Tetragonal AgCu7 from first principles

The starting structure is a calculated one from the Open Quantum Materials Database.

The geometry is from r2SCAN (our DFT code, 500 eV cutoff) under symmetry constraints. Values from PBEsol (our DFT code) and the machine-learned potential PET-OMat-S follow a separate relaxation.

Computing times, on virtual CPUs of a shared AMD EPYC server
Method | k-points | One run
r2SCAN (our DFT code) | 13×13×3 | 46 s on 1 CPU
r2SCAN (VASP) | 13×13×3 | not given
PBEsol (our DFT code) | 13×13×3 | 35 s on 1 CPU
r2SCAN+D3(BJ) (our DFT code) | 13×13×3 | 43 s on 1 CPU
HSE06 (our DFT code) | 12×12×3 | 32 s on 8 CPUs
HSE03 (our DFT code) | 12×12×3 | 36 s on 8 CPUs
PET-OMat-S | n/a | under 1 s on 1 CPU
One run is the wall time to compute the 8-atom cell from scratch, at fixed geometry with those k-points, plus any analysis of its bands, orbitals and charges, which differs between methods.

The density of states is a broadened average over interpolated bands, and can be 20% or more from the value at the Fermi level itself.

The crystal is tetragonal (P4/mmm). Its primitive cell in POSCAR format:
AgCu7
1.0
2.6176 0 0
0 2.6176 0
0 0 14.2532
Cu Ag
7 1
Direct
0 0 0
0 0 0.2383
0 0 0.7617
0.5 0.5 0.1191
0.5 0.5 0.8809
0.5 0.5 0.3572
0.5 0.5 0.6428
0 0 0.5

At 0 K, PBEsol finds no imaginary vibration at the zone centre. In r2SCAN it is unstable against its elements.

Property | r2SCAN | PBEsol | PET-OMat-S
Formation energy (eV/atom) | 0.052 | 0.045 | 0.041
Volume per atom (Å³) | 12.21 | 12.03 | 12.58
Bulk modulus (GPa) | n/a | 160 | 132
Density of states at E_F (states/eV per atom) | 0.28 | 0.29 | n/a
Shear modulus (GPa) | n/a | 57 | 40
Debye temperature from elasticity (K) | n/a | 357 | 304
Highest phonon at Γ (cm⁻¹) | n/a | 253 | 241

It has no band gap in r2SCAN. It has none in HSE06 or HSE03 either.